Relaxed structures: Ta2Ni9Al

In Ta2Ni9Al, one Ta atom in 8 was replaced by Mn or Mo. All runs used one cell of 48 atoms, in which the atoms and the lattice relaxed.

Ta2Ni9Al (P4/mmm), relaxed in r2SCAN:
{"group": "P4/mmm", "cell": {"a": 3.613, "c": 10.742}, "sites": [["Al", "1a", 0, 0, 0], ["Ni", "1c", 0.5, 0.5, 0], ["Ni", "2e", 0, 0.5, 0.5], ["Ni", "2h", 0.5, 0.5, 0.3326], ["Ni", "4i", 0, 0.5, 0.1629], ["Ta", "2g", 0, 0, 0.3258]]}

Ta2Ni9Al (P4/mmm), relaxed in PBEsol:
{"group": "P4/mmm", "cell": {"a": 3.602, "c": 10.726}, "sites": [["Al", "1a", 0, 0, 0], ["Ni", "1c", 0.5, 0.5, 0], ["Ni", "2e", 0, 0.5, 0.5], ["Ni", "2h", 0.5, 0.5, 0.3327], ["Ni", "4i", 0, 0.5, 0.1633], ["Ta", "2g", 0, 0, 0.3262]]}

Mn substituting for Ta in Ta2Ni9Al (P4/mmm), 1 in 8, spin-polarized, relaxed in r2SCAN:
{"group": "I4mm", "cell": {"a": 7.208, "c": 21.419}, "sites": [["Al", "2a", 0, 0, 0], ["Al", "2a", 0, 0, 0.4998], ["Al", "4b", 0, 0.5, 0.0016], ["Mn", "2a", 0, 0, 0.1641], ["Ni", "8c", 0.2497, 0.2497, 0.9999], ["Ni", "8c", 0.2497, 0.2497, 0.8342], ["Ni", "8c", 0.25, 0.25, 0.166], ["Ni", "8d", 0, 0.2491, 0.7502], ["Ni", "8d", 0, 0.2492, 0.5813], ["Ni", "8d", 0, 0.2495, 0.0815], ["Ni", "8d", 0, 0.2502, 0.2501], ["Ni", "8d", 0, 0.2508, 0.4186], ["Ni", "8d", 0, 0.2513, 0.9185], ["Ta", "2a", 0, 0, 0.3364], ["Ta", "2a", 0, 0, 0.6633], ["Ta", "2a", 0, 0, 0.8369], ["Ta", "4b", 0, 0.5, 0.1626], ["Ta", "4b", 0, 0.5, 0.335]]}

Mn substituting for Ta in Ta2Ni9Al (P4/mmm), 1 in 8, spin-polarized, relaxed in PBEsol:
{"group": "I4mm", "cell": {"a": 7.184, "c": 21.38}, "sites": [["Al", "2a", 0, 0, 0.0001], ["Al", "2a", 0, 0, 0.4998], ["Al", "4b", 0, 0.5, 0.0017], ["Mn", "2a", 0, 0, 0.1639], ["Ni", "8c", 0.2492, 0.2492, 0.1661], ["Ni", "8c", 0.2495, 0.2495, 0], ["Ni", "8c", 0.2498, 0.2498, 0.834], ["Ni", "8d", 0, 0.2486, 0.0821], ["Ni", "8d", 0, 0.2491, 0.7501], ["Ni", "8d", 0, 0.2492, 0.2497], ["Ni", "8d", 0, 0.2494, 0.5816], ["Ni", "8d", 0, 0.2508, 0.4184], ["Ni", "8d", 0, 0.2513, 0.9183], ["Ta", "2a", 0, 0, 0.3363], ["Ta", "2a", 0, 0, 0.6634], ["Ta", "2a", 0, 0, 0.8367], ["Ta", "4b", 0, 0.5, 0.1629], ["Ta", "4b", 0, 0.5, 0.3348]]}

Mo substituting for Ta in Ta2Ni9Al (P4/mmm), 1 in 8, relaxed in r2SCAN:
{"group": "I4mm", "cell": {"a": 7.216, "c": 21.475}, "sites": [["Al", "2a", 0, 0, 0.5], ["Al", "2a", 0, 0, 0.9997], ["Al", "4b", 0, 0.5, 0.0005], ["Mo", "2a", 0, 0, 0.1626], ["Ni", "8c", 0.2485, 0.2485, 0.1663], ["Ni", "8c", 0.2496, 0.2496, 0.0001], ["Ni", "8c", 0.2499, 0.2499, 0.8337], ["Ni", "8d", 0, 0.2484, 0.0817], ["Ni", "8d", 0, 0.2486, 0.2497], ["Ni", "8d", 0, 0.2496, 0.7501], ["Ni", "8d", 0, 0.2499, 0.5814], ["Ni", "8d", 0, 0.2501, 0.4187], ["Ni", "8d", 0, 0.2504, 0.9185], ["Ta", "2a", 0, 0, 0.337], ["Ta", "2a", 0, 0, 0.6632], ["Ta", "2a", 0, 0, 0.8369], ["Ta", "4b", 0, 0.5, 0.1631], ["Ta", "4b", 0, 0.5, 0.3365]]}

Mo substituting for Ta in Ta2Ni9Al (P4/mmm), 1 in 8, relaxed in PBEsol:
{"group": "I4mm", "cell": {"a": 7.194, "c": 21.443}, "sites": [["Al", "2a", 0, 0, 0.5], ["Al", "2a", 0, 0, 0.9998], ["Al", "4b", 0, 0.5, 0.0005], ["Mo", "2a", 0, 0, 0.1628], ["Ni", "8c", 0.2484, 0.2484, 0.1663], ["Ni", "8c", 0.2496, 0.2496, 0.0001], ["Ni", "8c", 0.2499, 0.2499, 0.8337], ["Ni", "8d", 0, 0.2485, 0.082], ["Ni", "8d", 0, 0.2485, 0.2496], ["Ni", "8d", 0, 0.2496, 0.7501], ["Ni", "8d", 0, 0.2498, 0.5816], ["Ni", "8d", 0, 0.25, 0.4185], ["Ni", "8d", 0, 0.2504, 0.9183], ["Ta", "2a", 0, 0, 0.3368], ["Ta", "2a", 0, 0, 0.6633], ["Ta", "2a", 0, 0, 0.8367], ["Ta", "4b", 0, 0.5, 0.1632], ["Ta", "4b", 0, 0.5, 0.3363]]}
